Relaxed structures: Ru2RhCoAl4

The amount of Mo in Ru2RhCoAl4 was varied, by putting it in place of one Ru atom in cells of 32 and 16 atoms. In each cell the atoms and the lattice relaxed.

Mo substituting for Ru in Ru2RhCoAl4 (P4/mmm), 12.5% Mo, spin-polarized, relaxed in PBE (VASP):
{"group": "Fmmm", "cell": {"a": 11.864, "b": 11.901, "c": 11.987}, "sites": [["Al", "32p", 0.1219, 0.1274, 0.1246], ["Al", "32p", 0.1255, 0.1321, 0.3715], ["Co", "8c", 0, 0.25, 0.25], ["Co", "8h", 0, 0.2464, 0.5], ["Mo", "4b", 0, 0, 0.5], ["Rh", "8d", 0.25, 0, 0.25], ["Rh", "8g", 0.2471, 0, 0.5], ["Ru", "4a", 0, 0, 0], ["Ru", "8e", 0.25, 0.25, 0], ["Ru", "8f", 0.25, 0.25, 0.25], ["Ru", "8i", 0, 0, 0.2542]]}

Mo substituting for Ru in Ru2RhCoAl4 (P4/mmm), 25% Mo, spin-polarized, relaxed in PBE (VASP):
{"group": "Fmmm", "cell": {"a": 6.028, "b": 11.897, "c": 11.923}, "sites": [["Al", "32p", 0.2423, 0.1247, 0.3693], ["Co", "8i", 0, 0, 0.2448], ["Mo", "4a", 0, 0, 0], ["Rh", "8h", 0, 0.2471, 0], ["Ru", "4b", 0, 0, 0.5], ["Ru", "8c", 0, 0.25, 0.25]]}
